Relaxed structures: PdNi3GeSi3

Hydrostatic pressure was applied to PdNi3GeSi3. The atoms and the lattice relaxed at each pressure.

PdNi3GeSi3 (Pm), relaxed in r2SCAN+rVV10 (VASP):
{"group": "Pm", "cell": {"a": 5.281, "b": 3.381, "c": 5.789, "beta": 90.32}, "sites": [["Ge", "1b", 0.3101, 0.5, 0.907], ["Ni", "1a", 0.0009, 0, 0.8042], ["Ni", "1a", 0.5124, 0, 0.6913], ["Ni", "1b", 0.9912, 0.5, 0.1939], ["Pd", "1b", 0.496, 0.5, 0.3153], ["Si", "1a", 0.1665, 0, 0.4294], ["Si", "1a", 0.6962, 0, 0.0701], ["Si", "1b", 0.8267, 0.5, 0.5889]]}

PdNi3GeSi3 (Pm), at 4 GPa, relaxed in PBE (VASP):
{"group": "Pm", "cell": {"a": 5.335, "b": 3.362, "c": 5.806, "beta": 90.38}, "sites": [["Ge", "1b", 0.3112, 0.5, 0.9074], ["Ni", "1a", 0.0008, 0, 0.8063], ["Ni", "1a", 0.5151, 0, 0.6892], ["Ni", "1b", 0.9899, 0.5, 0.1928], ["Pd", "1b", 0.4948, 0.5, 0.3165], ["Si", "1a", 0.1666, 0, 0.43], ["Si", "1a", 0.6947, 0, 0.0698], ["Si", "1b", 0.8269, 0.5, 0.588]]}

PdNi3GeSi3 (Pm), at 8 GPa, relaxed in PBE (VASP):
{"group": "Pm", "cell": {"a": 5.306, "b": 3.335, "c": 5.758, "beta": 90.42}, "sites": [["Ge", "1b", 0.3122, 0.5, 0.9071], ["Ni", "1a", 0.0017, 0, 0.8079], ["Ni", "1a", 0.516, 0, 0.6884], ["Ni", "1b", 0.9893, 0.5, 0.1916], ["Pd", "1b", 0.4939, 0.5, 0.3171], ["Si", "1a", 0.1655, 0, 0.43], ["Si", "1a", 0.6936, 0, 0.0696], ["Si", "1b", 0.8278, 0.5, 0.5883]]}

PdNi3GeSi3 (Pm), at 12 GPa, relaxed in PBE (VASP):
{"group": "Pm", "cell": {"a": 5.277, "b": 3.312, "c": 5.712, "beta": 90.45}, "sites": [["Ge", "1b", 0.3131, 0.5, 0.9067], ["Ni", "1a", 0.0026, 0, 0.8093], ["Ni", "1a", 0.5168, 0, 0.6876], ["Ni", "1b", 0.9887, 0.5, 0.1906], ["Pd", "1b", 0.4931, 0.5, 0.3178], ["Si", "1a", 0.1644, 0, 0.4299], ["Si", "1a", 0.6926, 0, 0.0696], ["Si", "1b", 0.8287, 0.5, 0.5886]]}

PdNi3GeSi3 (Pm), at 16 GPa, relaxed in PBE (VASP):
{"group": "Pm", "cell": {"a": 5.221, "b": 3.324, "c": 5.647, "beta": 90.45}, "sites": [["Ge", "1b", 0.3145, 0.5, 0.9044], ["Ni", "1a", 0.0042, 0, 0.8105], ["Ni", "1a", 0.5174, 0, 0.6869], ["Ni", "1b", 0.9878, 0.5, 0.1894], ["Pd", "1b", 0.492, 0.5, 0.3185], ["Si", "1a", 0.1627, 0, 0.4276], ["Si", "1a", 0.6917, 0, 0.0716], ["Si", "1b", 0.8297, 0.5, 0.5912]]}

PdNi3GeSi3 (Pm), at 16 GPa, relaxed in r2SCAN+rVV10 (VASP):
{"group": "Pm", "cell": {"a": 5.149, "b": 3.321, "c": 5.592, "beta": 90.42}, "sites": [["Ge", "1b", 0.3143, 0.5, 0.9033], ["Ni", "1a", 0.0051, 0, 0.8099], ["Ni", "1a", 0.5158, 0, 0.6881], ["Ni", "1b", 0.9885, 0.5, 0.1893], ["Pd", "1b", 0.4924, 0.5, 0.318], ["Si", "1a", 0.1614, 0, 0.4266], ["Si", "1a", 0.6925, 0, 0.072], ["Si", "1b", 0.8301, 0.5, 0.5927]]}
